Relaxed structures: BiSb3Te6

In BiSb3Te6, one Te atom in 18 (site 4 of 6) was replaced by P, Cl or As. All runs used one cell of 30 atoms, in which the atoms and the lattice relaxed.

BiSb3Te6 (Cm), relaxed in PBE+D3(BJ) (VASP):
{"group": "Cm", "cell": {"a": 7.457, "b": 4.305, "c": 20.131, "beta": 97.05}, "sites": [["Bi", "2a", 0.1996, 0.5, 0.099], ["Sb", "2a", 0.1991, 0, 0.5987], ["Sb", "2a", 0.2998, 0, 0.898], ["Sb", "2a", 0.3016, 0.5, 0.404], ["Te", "2a", 0.0003, 0.5, 0.5012], ["Te", "2a", 0.1043, 0.5, 0.8131], ["Te", "2a", 0.1061, 0, 0.3187], ["Te", "2a", 0.3945, 0.5, 0.6837], ["Te", "2a", 0.3964, 0, 0.1883], ["Te", "2a", 0.4984, 0.5, 0.9953]]}

P substituting for Te (site 4 of 6) in BiSb3Te6 (Cm), 1 in 18, relaxed in PBE+D3(BJ) (VASP):
30
Lattice="-6.3921 -3.6905 -0.0122 -0.0017 -7.378 -0.0061 2.1587 1.2463 19.9282" pbc="T T T"
Te -4.265 -7.374 0.127
Te -2.128 -3.694 0.134
Te 0 0 0.174
Sb -2.147 -6.14 2.119
Sb -4.252 -2.455 2.106
Sb 0 -2.477 2.125
Te -0.007 -4.967 3.838
Te -4.307 -4.9 3.832
Te -2.107 -1.216 3.836
Te -4.245 -7.366 6.222
Te -2.112 -3.681 6.228
P 0.023 0.013 6.42
Sb -1.931 -6.245 7.829
Sb -4.433 -2.56 7.836
Sb 0.016 -2.237 7.835
Te -4.221 -4.93 9.885
Te 0.01 -4.878 9.891
Te -2.146 -1.239 9.896
Sb 0.008 0.005 11.744
Sb -4.252 -7.376 11.839
Sb -2.123 -3.682 11.845
Te -2.113 -6.156 13.548
Te -4.268 -2.464 13.563
Te 0.003 -2.44 13.554
Te -2.088 -1.205 16.147
Te -4.221 -4.896 16.155
Te 0.04 -4.895 16.161
Bi -4.227 -7.359 17.962
Bi -2.096 -3.669 17.968
Bi 0.03 0.017 17.975

P substituting for Te (site 4 of 6) in BiSb3Te6 (Cm), 1 in 18, relaxed in r2SCAN+D3(BJ) (VASP):
30
Lattice="-6.409 -3.7002 -0.0109 -0.0045 -7.3927 -0.0055 2.1605 1.2474 20.5411" pbc="T T T"
Te -4.274 -7.39 0.138
Te -2.133 -3.699 0.143
Te 0.006 0.003 0.177
Sb -2.144 -6.158 2.139
Sb -4.271 -2.466 2.129
Sb -0.001 -2.47 2.144
Te -0.006 -4.958 3.838
Te -4.301 -4.919 3.832
Te -2.12 -1.224 3.839
Te -4.26 -7.383 6.498
Te -2.12 -3.691 6.503
P 0.021 0.012 6.741
Sb -1.94 -6.257 8.102
Sb -4.441 -2.564 8.114
Sb 0.016 -2.244 8.108
Te -4.257 -4.934 10.192
Te 0.003 -4.912 10.197
Te -2.14 -1.235 10.2
Sb -0.001 0 12.044
Sb -4.275 -7.398 12.155
Sb -2.139 -3.696 12.16
Te -2.137 -6.167 13.839
Te -0.005 -2.46 13.845
Te -4.278 -2.47 13.851
Te -4.238 -4.909 16.8
Te 0.035 -4.908 16.805
Te -2.094 -1.209 16.796
Bi -4.241 -7.373 18.582
Bi -2.101 -3.679 18.587
Bi 0.028 0.016 18.595

Cl substituting for Te (site 4 of 6) in BiSb3Te6 (Cm), 1 in 18, relaxed in PBE+D3(BJ) (VASP):
30
Lattice="-6.5073 -3.757 -0.0054 0.009 -7.5296 -0.0027 2.1814 1.2594 19.5434" pbc="T T T"
Te -4.339 -7.52 0.056
Te -2.165 -3.771 0.058
Te -0.004 -0.002 0.082
Sb -2.174 -6.26 2.006
Sb -4.328 -2.499 1.996
Sb 0.008 -2.525 2.009
Te 0.005 -5.053 3.669
Te -4.365 -4.998 3.667
Te -2.143 -1.237 3.662
Te -4.328 -7.524 6.144
Te -2.164 -3.759 6.146
Cl 0.021 0.012 6.453
Sb -2.251 -6.217 7.859
Sb 0.007 -2.614 7.862
Sb -4.24 -2.448 7.877
Te -4.301 -5.032 9.677
Te 0.008 -4.981 9.679
Te -2.184 -1.261 9.686
Sb -4.319 -7.513 11.62
Sb -2.15 -3.756 11.622
Sb 0.017 0.01 11.73
Te -2.157 -6.27 13.315
Te -4.33 -2.5 13.316
Te 0.008 -2.506 13.318
Te -4.324 -5.014 15.819
Te 0.012 -5.01 15.821
Te -2.161 -1.248 15.802
Bi -4.324 -7.521 17.596
Bi -2.159 -3.757 17.599
Bi 0.007 0.004 17.584

Cl substituting for Te (site 4 of 6) in BiSb3Te6 (Cm), 1 in 18, relaxed in r2SCAN+D3(BJ) (VASP):
30
Lattice="-6.4779 -3.74 -0.0155 0.0435 -7.5553 -0.0078 2.1939 1.2666 20.2756" pbc="T T T"
Te -4.282 -7.518 0.057
Te -2.13 -3.764 0.065
Te -6.462 -3.731 0.073
Sb -2.112 -6.268 2.019
Sb -4.292 -2.478 2.026
Sb 0.038 -2.51 2.027
Te -4.298 -4.992 3.666
Te 0.05 -5.041 3.674
Te -2.108 -1.217 3.691
Te -4.328 -7.533 6.496
Te -2.167 -3.797 6.504
Cl 0.274 0.158 6.74
Sb -2.331 -6.252 8.21
Sb -0.058 -2.708 8.218
Sb -4.289 -2.476 8.181
Te -4.304 -5.026 10.034
Te 0.017 -5.03 10.042
Te -2.172 -1.254 10.057
Sb -4.241 -7.514 11.984
Sb -2.106 -3.731 11.992
Sb 0.032 0.018 12.104
Te -2.128 -6.265 13.666
Te -4.311 -2.489 13.654
Te 0.032 -2.526 13.674
Te -4.274 -4.996 16.547
Te -2.127 -1.228 16.542
Te 0.058 -5.018 16.555
Bi -4.256 -7.51 18.297
Bi -2.11 -3.746 18.304
Bi 0.029 0.017 18.305

As substituting for Te (site 4 of 6) in BiSb3Te6 (Cm), 1 in 18, relaxed in PBE+D3(BJ) (VASP) (doubtful):
30
Lattice="-6.4031 -3.6968 -0.0151 0.0016 -7.3965 -0.0076 2.1689 1.2522 19.9177" pbc="T T T"
Te -4.27 -7.393 0.122
Te -2.133 -3.701 0.13
Te 0.001 0.001 0.164
Sb -2.142 -6.158 2.102
Sb -4.264 -2.462 2.094
Sb 0.001 -2.476 2.109
Te -0.006 -4.973 3.822
Te -4.308 -4.915 3.814
Te -2.115 -1.221 3.82
Te -4.247 -7.383 6.236
Te -2.113 -3.686 6.244
As 0.023 0.013 6.305
Sb -1.973 -6.235 7.849
Sb -4.4 -2.54 7.849
Sb 0.018 -2.291 7.857
Te -4.237 -4.931 9.894
Te 0.016 -4.904 9.902
Te -2.132 -1.231 9.906
Sb -4.252 -7.388 11.836
Sb -2.12 -3.688 11.844
Sb 0.012 0.007 11.754
Te -2.116 -6.163 13.547
Te -4.264 -2.462 13.557
Te 0.01 -2.451 13.554
Te -4.221 -4.903 16.14
Te 0.048 -4.903 16.148
Te -2.084 -1.203 16.142
Bi -4.226 -7.371 17.944
Bi -2.092 -3.675 17.951
Bi 0.038 0.022 17.96

As substituting for Te (site 4 of 6) in BiSb3Te6 (Cm), 1 in 18, relaxed in r2SCAN+D3(BJ) (VASP):
30
Lattice="-6.4213 -3.7073 -0.0118 -0.0035 -7.4085 -0.0059 2.1663 1.2507 20.5385" pbc="T T T"
Te -4.283 -7.407 0.129
Te -2.138 -3.707 0.135
Te 0.005 0.003 0.163
Sb -2.145 -6.173 2.118
Sb -4.281 -2.472 2.113
Sb -0.001 -2.472 2.124
Te -0.007 -4.965 3.817
Te -4.306 -4.932 3.811
Te -2.128 -1.229 3.817
Te -4.265 -7.399 6.528
Te -2.122 -3.695 6.533
As 0.022 0.013 6.644
Sb -1.98 -6.246 8.133
Sb -4.41 -2.546 8.139
Sb 0.018 -2.293 8.139
Te -4.274 -4.937 10.207
Te 0.005 -4.934 10.213
Te -2.13 -1.23 10.216
Sb 0 0 12.057
Sb -4.281 -7.412 12.164
Sb -2.141 -3.702 12.17
Te -2.146 -6.175 13.846
Te -4.278 -2.47 13.855
Te -0.003 -2.473 13.852
Te -4.245 -4.918 16.793
Te 0.036 -4.918 16.799
Te -2.098 -1.211 16.793
Bi -4.249 -7.388 18.57
Bi -2.105 -3.687 18.576
Bi 0.029 0.017 18.585
